Crystal record: CdGeSb2Te5 (P3m1)

The starting structure is that of Ge2Sb2Te5 (P-3m1), with half of the Ge replaced by Cd in one ordered arrangement.

How was it computed?
Structure relaxed by rev-vdW-DF2 in the program Quantum ESPRESSO. Also run on that structure: the hybrid HSE06 (VASP).

Computing times, on virtual CPUs of a shared server
Method | k-points | One run
rev-vdW-DF2 (Quantum ESPRESSO) | 6×6×2 | 4.2 min on 8 CPUs
MS2 (GPAW) | 6×6×2 | not given
HSE06 (VASP) | 4×4×1 | not given
One run is the wall time to compute the 9-atom cell from scratch, at fixed geometry with those k-points, plus any analysis of its bands, orbitals and charges, which differs between methods.

The HSE06 k-mesh misses a band edge, which was reached by a step of 0.45 eV along the rev-vdW-DF2 bands. Spin-orbit coupling is left out of the properties listed below, though the crystal holds Te. A review of the runs doubts the band gap from HSE06 (VASP), as the step to a band edge, which was taken from another method's bands, may not hold here.

Where are the atoms?
data_CdGeSb2Te5
_symmetry_space_group_name_H-M 'P3m1'
_symmetry_Int_Tables_number 156
_cell_length_a 4.32
_cell_length_b 4.32
_cell_length_c 16.901
_cell_angle_alpha 90
_cell_angle_beta 90
_cell_angle_gamma 120
loop_
_atom_site_label
_atom_site_fract_x
_atom_site_fract_y
_atom_site_fract_z
Ge1 0.3333 0.6667 0.8965
Cd1 0.6667 0.3333 0.1011
Sb1 0 0 0.6815
Sb2 0 0 0.3201
Te1 0 0 0.998
Te2 0.6667 0.3333 0.7996
Te3 0.3333 0.6667 0.202
Te4 0.3333 0.6667 0.5802
Te5 0.6667 0.3333 0.4209

Cd has 6 Te at 3.02 to 3.04 Å; Ge has 6 Te at 2.98 to 3.03 Å; Sb has 6 Te at 3.02 to 3.19 Å.

What does the calculation predict?
Method | Band gap (eV) | Formation energy (eV/atom) | Volume per atom (Å³)
rev-vdW-DF2 | 0.12 | −0.153 | 30.35
HSE06 | 0.42 | n/a | n/a